Crystal record: Fe5Co2Ni3 (P2/m)

The starting structure is that of NiFe (P4/mmm), with 2/5 of the Ni replaced by Co in one ordered arrangement.

Structure relaxed by PBEsol in the program VASP. Also run on that structure: SCAN (VASP). Relaxed separately: the machine-learned potential PET-OMat-S.

Computing times, on virtual CPUs of a shared server
Method | k-points | One run
PBEsol (VASP) | 6×13×5 | 3.3 min on 8 CPUs
SCAN (VASP) | 6×13×5 | 7.8 min on 16 CPUs
PET-OMat-S | n/a | under 1 s on 1 CPU
One run is the wall time to compute the 10-atom cell from scratch, at fixed geometry with those k-points, plus any analysis of its bands, orbitals and charges, which differs between methods.

The density of states is a broadened average over interpolated bands, and can be 20% or more from the value at the Fermi level itself. The spins were started parallel, and another order may lie lower. The k-mesh alone can make changes of about 3% in the density of states, so its trend here is hardly resolved.

data_Fe5Co2Ni3
_symmetry_space_group_name_H-M 'P2/m'
_symmetry_Int_Tables_number 10
_cell_length_a 6.08
_cell_length_b 2.481
_cell_length_c 7.402
_cell_angle_alpha 90
_cell_angle_beta 105.28
_cell_angle_gamma 90
loop_
_atom_site_label
_atom_site_fract_x
_atom_site_fract_y
_atom_site_fract_z
Fe1 0.2002 0 0.0989
Fe2 0.6031 0 0.3003
Fe3 0 0 0.5
Co1 0.0982 0.5 0.7993
Ni1 0.5 0.5 0
Ni2 0.302 0.5 0.399

Property | PBEsol | PET-OMat-S | SCAN
Formation energy (eV/atom) | −0.002 | −0.017 | n/a
Spin moment per atom (μB) | 1.74 | n/a | 1.90
Volume per atom (Å³) | 10.77 | 11.23 | n/a
Bulk modulus (GPa) | n/a | 156 | n/a
Density of states at E_F (states/eV per atom) | 0.97 | n/a | 0.72

It has no band gap in PBEsol, and the states at the Fermi level are mainly Fe d and Co d. The force field MEAM disagrees on the bulk modulus, giving 202 GPa.

At 0 K, PET-OMat-S finds no imaginary vibration in a supercell of 80 atoms.